Relaxed structures: Sc4BiSe2

One point defect at a time was put into Sc4BiSe2: Sc vacancy (8-fold site); Bi vacancy. The perfect cell has 28 atoms. Its lattice was held, and the atoms relaxed.

Sc4BiSe2 (P21/m), relaxed in r2SCAN:
{"group": "P2_1/m", "cell": {"a": 3.934, "b": 12.75, "c": 6.64, "beta": 107.23}, "sites": [["Bi", "2e", 0.1039, 0.25, 0.2073], ["Sc", "2a", 0, 0, 0], ["Sc", "2e", 0.4298, 0.25, 0.8585], ["Sc", "4f", 0.2631, 0.6229, 0.5267], ["Se", "4f", 0.3656, 0.0564, 0.7311]]}

Sc4BiSe2 (P21/m), relaxed in PBEsol:
{"group": "P2_1/m", "cell": {"a": 3.904, "b": 12.661, "c": 6.525, "beta": 107.41}, "sites": [["Bi", "2e", 0.1047, 0.75, 0.21], ["Sc", "2a", 0, 0, 0], ["Sc", "2e", 0.4288, 0.75, 0.8587], ["Sc", "4f", 0.2636, 0.1216, 0.5266], ["Se", "4f", 0.3657, 0.5569, 0.7315]]}

A neutral Sc vacancy (8-fold site) in Sc4BiSe2 (P21/m), 28-atom cell, relaxed in r2SCAN:
27
Lattice="-1.9672 6.3421 0 7.8688 0 0 -3.9344 0 -12.7502" pbc="T T T"
Se 0.01 4.641 -12.005
Se -3.944 4.703 -11.867
Sc -1.998 3.021 -11.163
Sc 1.998 2.987 -11.165
Bi -0.054 1.297 -9.563
Bi 3.98 1.269 -9.563
Sc -0.021 5.51 -9.563
Sc -1.998 3.021 -7.962
Sc 1.998 2.987 -7.96
Se 3.925 4.703 -7.259
Se 0.01 4.641 -7.12
Sc -1.996 6.285 -6.256
Sc 1.997 6.256 -6.192
Se -1.972 1.725 -5.687
Se 1.975 1.696 -5.672
Sc 3.934 3.394 -4.877
Sc 0.005 3.346 -4.821
Sc 1.972 0.905 -3.172
Sc 5.906 0.905 -3.203
Bi -1.964 5.014 -3.194
Bi 1.97 5.014 -3.181
Sc 3.939 3.346 -1.554
Sc -0.001 3.394 -1.498
Se 1.962 1.725 -0.689
Se 5.909 1.696 -0.703
Sc -1.938 6.256 -0.183
Sc 1.938 6.285 -0.119

A neutral Sc vacancy (8-fold site) in Sc4BiSe2 (P21/m), 28-atom cell, relaxed in PBEsol:
27
Lattice="-1.9521 6.2266 0 7.8084 0 0 -3.9042 0 -12.6608" pbc="T T T"
Se 0.012 4.543 -11.907
Se -3.918 4.634 -11.722
Sc 1.99 2.91 -11.103
Sc -1.989 2.963 -11.107
Bi 3.98 1.201 -9.496
Bi -0.078 1.259 -9.496
Sc -0.021 5.42 -9.496
Sc 1.99 2.91 -7.889
Sc -1.989 2.963 -7.884
Se 3.89 4.634 -7.269
Se 0.012 4.543 -7.084
Sc -1.976 6.192 -6.291
Sc 1.977 6.164 -6.224
Se -1.959 1.689 -5.636
Se 1.962 1.663 -5.62
Sc 3.904 3.349 -4.883
Sc 0.004 3.285 -4.802
Sc 1.956 0.894 -3.15
Sc 5.86 0.894 -3.18
Bi -1.95 4.912 -3.167
Bi 1.955 4.912 -3.164
Sc 3.908 3.285 -1.528
Sc 0 3.349 -1.448
Se 1.945 1.689 -0.695
Se 5.866 1.663 -0.71
Sc -1.927 6.164 -0.106
Sc 1.928 6.192 -0.04

A neutral Bi vacancy in Sc4BiSe2 (P21/m), 28-atom cell, relaxed in r2SCAN:
27
Lattice="-1.9672 6.3421 0 7.8688 0 0 -3.9344 0 -12.7502" pbc="T T T"
Se -3.9 4.658 -12.004
Se -0.058 4.615 -11.873
Sc -2.075 2.9 -11.16
Sc 2.022 3.045 -11.155
Bi 0.019 1.278 -9.563
Sc -4.238 5.661 -9.563
Sc 0.497 5.863 -9.563
Sc -2.075 2.9 -7.965
Sc 2.022 3.045 -7.97
Se -0.058 4.615 -7.252
Se 3.968 4.658 -7.121
Sc -1.943 6.292 -6.285
Sc 1.931 6.206 -6.218
Se -1.976 1.669 -5.668
Se 1.969 1.699 -5.691
Sc 0.004 3.355 -4.888
Sc 3.926 3.33 -4.829
Sc 1.964 0.904 -3.204
Sc 5.898 0.904 -3.171
Bi -1.969 4.996 -3.189
Bi 1.965 4.996 -3.186
Sc -0.008 3.33 -1.546
Sc 3.938 3.355 -1.488
Se 1.958 1.669 -0.707
Se 5.904 1.699 -0.685
Sc 5.865 6.206 -0.157
Sc 1.992 6.292 -0.09

A neutral Bi vacancy in Sc4BiSe2 (P21/m), 28-atom cell, relaxed in PBEsol:
27
Lattice="-1.9521 6.2266 0 7.8084 0 0 -3.9042 0 -12.6608" pbc="T T T"
Se -3.879 4.584 -11.876
Se -0.042 4.54 -11.79
Sc -2.029 2.859 -11.096
Sc 2.001 2.972 -11.081
Bi 0.02 1.257 -9.496
Sc -4.237 5.633 -9.496
Sc 0.462 5.747 -9.496
Sc -2.029 2.859 -7.896
Sc 2.001 2.972 -7.91
Se -0.042 4.54 -7.201
Se 3.93 4.584 -7.115
Sc -1.931 6.175 -6.24
Sc 1.919 6.081 -6.125
Se -1.964 1.637 -5.63
Se 1.957 1.661 -5.649
Sc 0.004 3.286 -4.874
Sc 3.895 3.278 -4.838
Sc 1.948 0.891 -3.177
Sc 5.852 0.891 -3.153
Bi -1.955 4.878 -3.174
Bi 1.949 4.878 -3.156
Sc -0.009 3.278 -1.493
Sc 3.908 3.286 -1.456
Se 1.94 1.637 -0.7
Se 5.861 1.661 -0.681
Sc 5.824 6.081 -0.206
Sc 1.973 6.175 -0.09
